Relaxed structures: RbKAs2F12

In RbKAs2F12, one As atom in 4 was replaced by Si, Ge or Sb. All runs used one cell of 32 atoms, in which the atoms and the lattice relaxed.

Si substituting for As in RbKAs2F12 (P-1), 1 in 4, spin-polarized, relaxed in PBEsol:
32
Lattice="4.288 4.9412 -0.0074 -5.681 4.9353 -0.0076 2.0498 -3.352 9.7916" pbc="T T T"
Rb 2.127 2.458 0
F -1.118 6.274 1.218
F -0.443 1.31 1.267
F -4.209 4.712 1.349
F 0.797 4.738 1.31
F -1.431 3.972 2.122
F 3.539 3.96 2.193
As 0.318 0.369 2.534
As -0.369 5.32 2.483
F 0.692 6.663 2.847
F 1.382 1.716 2.875
F -1.544 5.894 3.648
F -0.843 0.958 3.707
F 0.376 4.354 3.74
F 1.077 -0.584 3.793
K 2.811 3.248 4.948
K -2.142 3.277 4.888
F -0.378 7.159 6.024
F 2.148 0.649 6.13
F 0.317 2.177 6.079
F 1.513 5.582 6.105
F -0.75 4.834 6.848
F -0.018 -0.058 6.9
Si 1.032 1.212 7.272
As 0.33 6.147 7.265
F 2.089 2.488 7.626
F -2.875 2.522 7.685
F -0.072 1.783 8.418
F 4.838 1.782 8.44
F 1.751 0.259 8.468
F 1.04 5.143 8.513
Rb -0.781 -0.865 9.735

Ge substituting for As in RbKAs2F12 (P-1), 1 in 4, spin-polarized, relaxed in PBEsol:
32
Lattice="4.3126 4.9682 -0.0116 -5.7048 4.9548 -0.0115 2.057 -3.3744 9.8375" pbc="T T T"
Rb 2.143 2.472 0.007
F -1.11 6.332 1.243
F -0.441 1.339 1.295
F -4.256 4.723 1.335
F 0.78 4.761 1.3
F -1.453 4.028 2.135
F 3.536 4.011 2.196
As 0.319 0.371 2.542
As -0.362 5.354 2.492
F 1.41 1.695 2.885
F 0.727 6.677 2.852
F -0.821 0.968 3.733
F 0.384 4.367 3.731
F -1.511 5.942 3.675
F 1.075 -0.608 3.783
K -2.146 3.297 4.908
K 2.825 3.262 4.962
F 0.282 2.254 6.033
F 2.217 0.605 6.068
F 1.503 5.608 6.114
F -0.379 7.195 6.071
F -0.108 -0.145 6.902
F -0.754 4.865 6.881
Ge 1.029 1.198 7.299
As 0.339 6.17 7.295
F -2.878 2.508 7.716
F 2.175 2.549 7.666
F -0.138 1.802 8.538
F 4.889 1.782 8.494
F 1.058 5.152 8.526
F 1.782 0.163 8.574
Rb -0.782 -0.88 9.792

Sb substituting for As in RbKAs2F12 (P-1), 1 in 4, relaxed in PBEsol:
32
Lattice="4.3357 4.9965 -0.0143 -5.7297 4.9781 0.0032 2.0481 -3.3818 9.8772" pbc="T T T"
Rb 2.175 2.5 0.019
Rb 1.464 7.473 0.039
F -0.395 1.237 1.185
F -1.082 6.229 1.179
F 0.903 4.806 1.447
F -4.138 4.786 1.457
F 3.693 3.945 2.134
F -1.33 3.948 2.159
As 0.323 0.366 2.525
As -0.361 5.364 2.526
F 1.288 1.775 2.907
F 0.604 6.78 2.894
F -0.953 0.91 3.595
F -1.633 5.921 3.592
F 1.034 -0.518 3.863
F 0.359 4.491 3.86
K -2.19 3.304 4.923
K 2.865 3.318 4.886
F 0.239 2.212 5.904
F -0.414 7.074 5.999
F 2.389 0.653 6.149
F 1.6 5.682 6.262
F -0.045 -0.302 6.925
F -0.616 4.795 7
Sb 1.013 1.224 7.337
As 0.331 6.228 7.34
F -3.056 2.669 7.692
F 2.074 2.753 7.74
F 4.797 1.803 8.421
F -0.35 1.8 8.539
F 1.078 5.392 8.688
F 1.786 0.255 8.786
